Computed properties of Ba3CaRu2Se9 (P-3m1)

Ba3CaRu2Se9 was derived from Ba3CaRu2O9 (P-3m1) by replacing O by Se.

Method
We optimised the atoms and lattice with plane-wave r2SCAN in VASP, keeping the symmetry. We then ran the hybrid HSE06 (VASP) on the result. For comparison we relaxed it with PBEsol (VASP) and the machine-learned potential MACE-MPA-0.

Computing times, on virtual CPUs of a shared Intel Xeon server
Method | k-points | One run
r2SCAN (VASP) | 6×6×4 | not given
r2SCAN (GPAW) | 6×6×4 | 11 min on 8 CPUs
PBEsol (VASP) | 6×6×4 | not given
SCAN (VASP) | 6×6×4 | not given
OFR2 (VASP) | 6×6×4 | not given
HSE06 (VASP) | 6×6×4 | not given
MACE-MPA-0 | n/a | under 1 s on 1 CPU
PBEsol+DMFT (w2dynamics) | 6×6×4 | not given
One run is the wall time to compute the 15-atom cell from scratch, at fixed geometry with those k-points, plus any analysis of its bands, orbitals and charges, which differs between methods. HSE06 (VASP) takes its exact exchange from every second k-point along each axis. DMFT's k-points and times are for primitive cells, which can have fewer atoms, and one run covers its bands and all the iterations of its loop.

A machine-learned potential finds that this structure, once disturbed, distorts and gains at least 70 meV per atom. HSE06 tends to make a metal's bands too wide and its moments too large, so a GGA is often nearer to measurement. The density of states is a broadened average over interpolated bands, and can be 20% or more from the value at the Fermi level itself.

Properties
Property | Method and value
Formation energy (eV/atom) | r2SCAN gives −1.107, PBEsol gives −0.939, MACE-MPA-0 gives −0.937
Volume per atom (Å³) | r2SCAN gives 26.96, PBEsol gives 25.96, MACE-MPA-0 gives 27.62
Density of states within 0.4 eV of E_F (states/eV per atom) | r2SCAN gives 0.81, HSE06 gives 0.56, PBEsol gives 0.82

It has no band gap in r2SCAN, and the states at the Fermi level are mainly Se p and Ru d. It has none in HSE06 either. Dynamical mean-field theory (PBEsol+DMFT in w2dynamics; U = 4.8 eV and J = 0.62 eV on Ru d; a static U of 3 eV on Se p) describes the paramagnet at 600 K. Such results depend on U and J, and some true Mott insulators stay metals. The paramagnet is a Fermi liquid. It has a mass enhancement of 1.1 and no large unscreened d moment.

Stability
At 0 K, MACE-MPA-0 finds it unstable, with imaginary vibration at the zone centre (down to 98i cm⁻¹).

Structure
{"space_group": "P-3m1 (No. 164)", "abc_angstrom": [7.349, 7.349, 8.646], "angles": [90, 90, 120], "sites": [["Se", "3e", 0, 0.5, 0], ["Se", "6i", 0.3611, 0.1806, 0.3131], ["Ca", "1b", 0, 0, 0.5], ["Ru", "2d", 0.6667, 0.3333, 0.125], ["Ba", "1a", 0, 0, 0], ["Ba", "2d", 0.3333, 0.6667, 0.3541]]}